Relaxed structures: TaNO

The amount of S in TaNO was varied, by putting it in place of one N atom in cells of 24 and 12 atoms. In each cell the atoms and the lattice relaxed.

S substituting for N in TaNO (P21/c), 12.5% S, relaxed in r2SCAN (VASP):
24
Lattice="4.1239 0.1064 5.1797 -5.1107 5.1573 0.2031 -5.013 -5.0614 -0.0848" pbc="T T T"
N -2.289 1.31 0.185
N -7.407 1.399 0.306
O -5.519 -0.842 0.775
O -0.466 -0.835 0.788
Ta -3.815 -4.668 1.161
Ta -3.791 0.322 1.2
Ta -1.699 -2.286 1.41
Ta -1.801 2.821 1.695
O -5.109 -3.356 1.841
O -5.077 1.731 1.93
N -3.163 -1.172 2.431
N -2.694 -3.743 2.676
N -3.257 3.995 2.658
N -2.754 1.352 2.838
O -0.828 -1.567 3.315
O -0.959 3.545 3.485
Ta -4.208 -2.774 3.597
Ta -4.245 2.468 3.879
Ta -2.049 -0.162 3.998
Ta 2.874 -0.168 4.075
O -0.462 0.978 4.441
O -5.594 1.147 4.588
N 1.375 -1.185 5.026
S -3.952 -1.041 5.073

S substituting for N in TaNO (P21/c), 12.5% S, relaxed in PBE (VASP):
24
Lattice="4.1427 0.1075 5.2013 -5.1409 5.1825 0.21 -5.0437 -5.0875 -0.0795" pbc="T T T"
N -2.306 1.322 0.189
N -7.453 1.403 0.318
O -5.558 -0.843 0.787
O -0.469 -0.84 0.792
Ta -3.839 -4.689 1.175
Ta -3.81 0.328 1.212
Ta -1.713 -2.297 1.418
Ta -1.819 2.837 1.7
O -5.143 -3.37 1.855
O -5.106 1.74 1.946
N -3.184 -1.18 2.449
N -2.71 -3.762 2.696
N -3.28 4.013 2.673
N -2.771 1.358 2.857
O -0.837 -1.577 3.336
O -0.974 3.559 3.507
Ta -4.235 -2.79 3.622
Ta -4.27 2.476 3.906
Ta -2.064 -0.166 4.02
Ta 2.886 -0.177 4.089
O -0.468 0.98 4.462
O -5.631 1.149 4.615
N 1.376 -1.188 5.051
S -3.985 -1.037 5.098

S substituting for N in TaNO (P21/c), 25% S, relaxed in r2SCAN (VASP):
12
Lattice="5.1778 -0.1184 -0.1542 -0.12 5.1751 0.2957 -1.054 0.3192 5.3567" pbc="T T T"
N 2.583 1.416 0.311
O 4.606 4.166 0.824
Ta 1.173 0.39 1.281
Ta 3.277 2.801 1.634
O -0.16 1.688 2.072
N 1.831 3.953 2.653
N 2.297 1.341 2.907
O 4.224 3.565 3.386
Ta 0.785 2.409 3.819
Ta 3.054 4.939 4.191
O -0.667 1.255 4.655
S 1.02 4.332 5.255

S substituting for N in TaNO (P21/c), 25% S, relaxed in PBE (VASP):
12
Lattice="5.2157 -0.11 -0.1642 -0.1127 5.2039 0.2876 -1.0711 0.3094 5.3801" pbc="T T T"
N 2.594 1.441 0.305
O 4.645 4.197 0.811
Ta 1.183 0.394 1.282
Ta 3.295 2.831 1.638
O -0.156 1.698 2.07
N 1.831 3.971 2.663
N 2.323 1.348 2.907
O 4.244 3.573 3.4
Ta 0.797 2.408 3.825
Ta 3.077 4.965 4.194
O -0.673 1.24 4.665
S 1.032 4.354 5.261
